Relaxed structures: Zr2Fe3Si

The amount of Hf in Zr2Fe3Si was varied, by putting it in place of one Zr atom in cells of 36 and 12 atoms. In each cell the atoms and the lattice relaxed.

Zr2Fe3Si (P63/mmc), spin-polarized, relaxed in PBEsol:
{"group": "P6_3/mmc", "cell": {"a": 4.923, "c": 7.92}, "sites": [["Fe", "6h", 0.1701, 0.3402, 0.75], ["Si", "2a", 0, 0, 0], ["Zr", "4f", "1/3", "2/3", 0.0644]]}

Zr2Fe3Si (P63/mmc), spin-polarized, relaxed in HSE06 (doubtful):
{"group": "P6_3/mmc", "cell": {"a": 5.052, "c": 8.354}, "sites": [["Fe", "6h", 0.1681, 0.3362, 0.75], ["Si", "2a", 0, 0, 0], ["Zr", "4f", "1/3", "2/3", 0.0604]]}

Hf substituting for Zr in Zr2Fe3Si (P63/mmc), 8.33% Hf, spin-polarized, relaxed in PBEsol:
{"group": "P31m", "cell": {"a": 8.523, "c": 7.92}, "sites": [["Fe", "3c", 0, 0.1631, 0.751], ["Fe", "3c", 0, 0.5033, 0.25], ["Fe", "6d", 0.1627, 0.8305, 0.2495], ["Fe", "6d", 0.1701, 0.5033, 0.7501], ["Hf", "1a", 0, 0, 0.0638], ["Si", "3c", 0, 0.3331, 0], ["Si", "3c", 0, 0.3332, 0.5001], ["Zr", "1a", 0, 0, 0.4359], ["Zr", "2b", "1/3", "2/3", 0.0644], ["Zr", "2b", "1/3", "2/3", 0.4352], ["Zr", "3c", 0, 0.6665, 0.5645], ["Zr", "3c", 0, 0.6668, 0.9357]]}

Hf substituting for Zr in Zr2Fe3Si (P63/mmc), 8.33% Hf, spin-polarized, relaxed in HSE06 (doubtful):
{"group": "P31m", "cell": {"a": 8.75, "c": 8.351}, "sites": [["Fe", "3c", 0, 0.1648, 0.7509], ["Fe", "3c", 0, 0.501, 0.2498], ["Fe", "6d", 0.1645, 0.8323, 0.2496], ["Fe", "6d", 0.168, 0.5013, 0.7501], ["Hf", "1a", 0, 0, 0.0594], ["Si", "3c", 0, 0.3328, 0.9999], ["Si", "3c", 0, 0.3331, 0.5001], ["Zr", "1a", 0, 0, 0.4399], ["Zr", "2b", "1/3", "2/3", 0.0602], ["Zr", "2b", "1/3", "2/3", 0.4399], ["Zr", "3c", 0, 0.6664, 0.5599], ["Zr", "3c", 0, 0.6666, 0.9403]]}

Hf substituting for Zr in Zr2Fe3Si (P63/mmc), 25% Hf, spin-polarized, relaxed in PBEsol:
12
Lattice="4.9166 0 0 -2.4583 4.2579 0 0 0 7.9048" pbc="T T T"
Si 0 0 0.001
Hf 0 2.839 0.504
Fe 1.254 0.724 1.968
Fe 3.663 0.724 1.968
Fe 2.458 2.81 1.968
Zr 0 2.839 3.439
Si 0 0 3.954
Zr 2.458 1.419 4.464
Fe 0 1.45 5.937
Fe -1.203 3.533 5.937
Fe 1.203 3.533 5.937
Zr 2.458 1.419 7.398

Hf substituting for Zr in Zr2Fe3Si (P63/mmc), 25% Hf, spin-polarized, relaxed in HSE06 (doubtful):
12
Lattice="5.0434 0 0 -2.5217 4.3677 0 0 0 8.3317" pbc="T T T"
Hf 0 2.912 0.507
Fe 1.272 0.734 2.074
Fe 3.772 0.734 2.074
Fe 2.522 2.899 2.074
Zr 0 2.912 3.655
Si 0 0 4.168
Zr 2.522 1.456 4.67
Fe 0 1.471 6.257
Fe -1.248 3.632 6.257
Fe 1.248 3.632 6.257
Zr 2.522 1.456 7.831
Si 0 0 8.33
